Relaxed structures: Rb3LaCl6

In Rb3LaCl6, one Cl atom in 18 was replaced by S or Se. All runs used one cell of 30 atoms, in which the atoms and the lattice relaxed.

S substituting for Cl in Rb3LaCl6 (R-3), 1 in 18, spin-polarized, relaxed in HSE06:
30
Lattice="4.0955 7.1383 0.0059 4.1456 -7.1675 -0.0125 0.0159 -0.0255 -19.9978" pbc="T T T"
Rb 4.142 2.311 -18.951
Cl 5.057 -4.492 -18.372
Cl 1.947 -2.195 -18.367
Cl 5.478 -0.645 -18.364
La 4.165 -2.45 -16.685
Cl 2.847 -4.253 -15.005
Cl 6.388 -2.722 -15.016
Cl 3.265 -0.401 -15.003
Rb 0.039 -0.053 -14.401
Rb 4.15 2.316 -13.32
Rb 4.153 -2.438 -12.367
Cl 6.109 0.119 -11.832
Cl 5.051 5.044 -11.706
Cl 1.348 1.836 -11.598
La 4.109 7.089 -10.025
S 3.131 -5.09 -8.388
Cl 2.202 -0.29 -8.299
Cl 6.855 -1.699 -8.247
Rb 3.954 2.452 -7.7
Rb 4.082 -2.362 -6.577
Rb 0.037 0.037 -5.608
Cl 5.037 0.424 -5.086
Cl 1.874 2.665 -4.957
Cl 5.392 4.242 -4.948
La 4.119 2.38 -3.311
Cl 2.819 0.533 -1.664
Cl 6.34 2.095 -1.64
Cl 3.213 4.379 -1.582
Rb 4.137 -2.421 -1.025
Rb 0.021 -0.02 -0.004

S substituting for Cl in Rb3LaCl6 (R-3), 1 in 18, spin-polarized, relaxed in PBEsol:
30
Lattice="4.0376 7.0193 0.0025 4.1054 -7.0584 -0.01 0.0182 -0.0175 -19.5837" pbc="T T T"
Rb 4.091 2.273 -18.574
Cl 5.014 -4.425 -18.019
Cl 1.929 -2.158 -18.013
Cl 5.422 -0.627 -18.007
La 4.122 -2.413 -16.341
Cl 2.819 -4.195 -14.671
Cl 6.318 -2.684 -14.677
Cl 3.222 -0.389 -14.671
Rb 0.047 -0.049 -14.102
Rb 4.101 2.274 -13.048
Rb 4.104 -2.391 -12.116
Cl 6.047 0.12 -11.619
Cl 4.989 4.951 -11.499
Cl 1.347 1.846 -11.351
La 4.064 6.975 -9.826
S 3.072 -5.101 -8.132
Cl 2.198 -0.294 -8.119
Cl 6.751 -1.629 -8.031
Rb 3.902 2.43 -7.538
Rb 4.019 -2.346 -6.446
Rb 4.143 -6.998 -5.491
Cl 4.972 0.412 -5.028
Cl 1.851 2.645 -4.881
Cl 5.317 4.184 -4.876
La 4.071 2.335 -3.251
Cl 2.78 0.511 -1.615
Cl 6.268 2.048 -1.589
Cl 3.169 4.306 -1.529
Rb 4.097 -2.389 -1.003
Rb 0.023 -0.023 -0.006

S substituting for Cl in Rb3LaCl6 (R-3), 1 in 18, spin-polarized, relaxed in r2SCAN:
30
Lattice="4.0831 7.1365 0.0001 4.147 -7.1737 -0.0066 0.0159 -0.0096 -19.5903" pbc="T T T"
Rb 4.14 2.311 -18.511
Cl 5.05 -4.499 -18.021
Cl 1.942 -2.177 -18.019
Cl 5.49 -0.641 -18.015
La 4.165 -2.445 -16.341
Cl 2.832 -4.246 -14.669
Cl 6.391 -2.733 -14.677
Cl 3.271 -0.381 -14.671
Rb 0.042 -0.038 -14.164
Rb 4.138 2.321 -13.044
Rb 4.145 -2.43 -12.059
Cl 6.096 0.134 -11.63
Cl 5.026 5.047 -11.509
Cl 1.36 1.86 -11.362
La 4.091 7.093 -9.827
S 3.139 -5.093 -8.173
Cl 6.821 -1.699 -8.054
Cl 2.21 -0.303 -8.11
Rb 3.929 2.467 -7.599
Rb 4.074 -2.357 -6.43
Rb 0.037 0.055 -5.451
Cl 5.026 0.441 -5.048
Cl 1.857 2.694 -4.871
Cl 5.38 4.256 -4.872
La 4.115 2.379 -3.246
Cl 2.811 0.517 -1.617
Cl 6.344 2.067 -1.588
Cl 3.217 4.373 -1.507
Rb 4.138 -2.435 -1.052
Rb 0.029 -0.026 -0.007

Se substituting for Cl in Rb3LaCl6 (R-3), 1 in 18, spin-polarized, relaxed in HSE06:
30
Lattice="4.1276 7.1425 0.0864 4.1381 -7.1483 -0.1474 0.1464 -0.3251 -19.8083" pbc="T T T"
Rb 4.264 2.078 -18.705
Cl 5.139 -4.793 -18.223
Cl 2.063 -2.412 -18.199
Cl 5.665 -0.894 -18.153
La 4.297 -2.719 -16.526
Cl 2.902 -4.502 -14.895
Cl 6.545 -3.065 -14.918
Cl 3.394 -0.723 -14.84
Rb 4.231 6.815 -14.606
Rb 4.328 1.966 -13.121
Rb 4.259 -3.008 -12.067
Cl 1.473 1.052 -11.995
Cl 6.237 -0.365 -11.847
Cl 5.178 4.275 -10.8
La 4.239 6.79 -9.94
Se 3.536 -4.834 -8.897
Cl 2.158 0.005 -8.15
Cl 6.905 -1.694 -8.133
Rb 4.212 2.551 -7.678
Rb 4.078 -2.2 -6.625
Rb 4.1 -7.021 -5.726
Cl 5.029 0.504 -5.009
Cl 1.854 2.737 -4.924
Cl 5.422 4.312 -4.905
La 4.086 2.48 -3.277
Cl 2.809 0.628 -1.614
Cl 6.302 2.22 -1.586
Cl 3.172 4.467 -1.533
Rb 4.105 -2.339 -1.049
Rb 4.126 -7.11 -0.193

Se substituting for Cl in Rb3LaCl6 (R-3), 1 in 18, spin-polarized, relaxed in PBEsol:
30
Lattice="4.1312 7.0226 0.0934 4.0185 -6.957 -0.163 0.165 -0.3542 -19.3966" pbc="T T T"
Rb 4.243 2.054 -18.29
Cl 5.044 -4.731 -17.85
Cl 2.026 -2.353 -17.814
Cl 5.631 -0.875 -17.794
La 4.251 -2.658 -16.175
Cl 2.825 -4.395 -14.56
Cl 6.489 -3.032 -14.611
Cl 3.397 -0.671 -14.502
Rb 4.268 6.656 -14.415
Rb 4.346 1.926 -12.745
Rb 4.213 -2.965 -11.857
Cl 6.243 -0.456 -11.77
Cl 1.494 0.954 -11.815
Cl 5.292 4.11 -10.351
La 4.23 6.668 -9.747
Se 3.4 -4.679 -8.818
Cl 6.757 -1.569 -7.973
Cl 2.07 0.129 -7.947
Rb 4.187 2.539 -7.493
Rb 3.956 -2.124 -6.571
Rb 3.944 -6.791 -5.633
Cl 4.933 0.489 -4.915
Cl 1.82 2.721 -4.834
Cl 5.372 4.266 -4.836
La 4.032 2.469 -3.209
Cl 2.778 0.661 -1.526
Cl 6.227 2.25 -1.53
Cl 3.142 4.428 -1.467
Rb 4.023 -2.259 -1.019
Rb 4.006 -6.914 -0.227

Se substituting for Cl in Rb3LaCl6 (R-3), 1 in 18, spin-polarized, relaxed in r2SCAN:
30
Lattice="4.1402 7.1242 0.0898 4.1102 -7.1065 -0.159 0.1678 -0.3499 -19.4494" pbc="T T T"
Rb 4.282 2.063 -18.28
Cl 5.116 -4.823 -17.906
Cl 2.059 -2.385 -17.881
Cl 5.712 -0.907 -17.847
La 4.307 -2.717 -16.231
Cl 2.869 -4.488 -14.621
Cl 6.567 -3.095 -14.648
Cl 3.432 -0.699 -14.558
Rb 4.265 6.779 -14.481
Rb 4.359 1.953 -12.824
Rb 4.268 -3.007 -11.867
Cl 6.277 -0.416 -11.751
Cl 1.479 1.023 -11.847
Cl 5.246 4.21 -10.526
La 4.257 6.761 -9.777
Se 3.519 -4.813 -8.751
Cl 6.872 -1.665 -7.984
Cl 2.15 0.035 -7.975
Rb 4.218 2.551 -7.548
Rb 4.051 -2.183 -6.535
Rb 4.061 -6.968 -5.603
Cl 5.008 0.481 -4.919
Cl 1.849 2.747 -4.855
Cl 5.437 4.31 -4.83
La 4.08 2.482 -3.206
Cl 2.802 0.642 -1.533
Cl 6.295 2.236 -1.514
Cl 3.17 4.468 -1.46
Rb 4.087 -2.317 -1.072
Rb 4.096 -7.066 -0.225

Se substituting for Cl in Rb3LaCl6 (R-3), 1 in 18, spin-polarized, relaxed in r2SCAN+D3(BJ):
30
Lattice="4.1123 7.0863 0.0784 4.089 -7.0721 -0.1659 0.2136 -0.348 -19.0943" pbc="T T T"
Rb 4.303 2.053 -17.839
Cl 5.123 -4.835 -17.574
Cl 2.086 -2.349 -17.587
Cl 5.773 -0.889 -17.509
La 4.324 -2.7 -15.945
Cl 2.835 -4.46 -14.382
Cl 6.591 -3.093 -14.391
Rb 4.254 6.766 -14.396
Cl 3.439 -0.659 -14.32
Rb 4.356 1.942 -12.559
Cl 1.461 1.019 -11.703
Rb 4.264 -3.001 -11.646
Cl 6.247 -0.446 -11.594
Cl 5.265 4.161 -10.308
La 4.247 6.717 -9.633
Se 3.524 -4.804 -8.588
Cl 6.849 -1.674 -7.849
Cl 2.172 0.052 -7.835
Rb 4.229 2.532 -7.425
Rb 4.041 -2.17 -6.442
Rb 4.063 -6.938 -5.472
Cl 5.002 0.449 -4.814
Cl 1.836 2.743 -4.779
Cl 5.451 4.298 -4.726
La 4.063 2.47 -3.137
Cl 2.783 0.632 -1.487
Cl 6.259 2.234 -1.445
Cl 3.137 4.447 -1.412
Rb 4.062 -2.299 -1.124
Rb 4.076 -7.028 -0.26
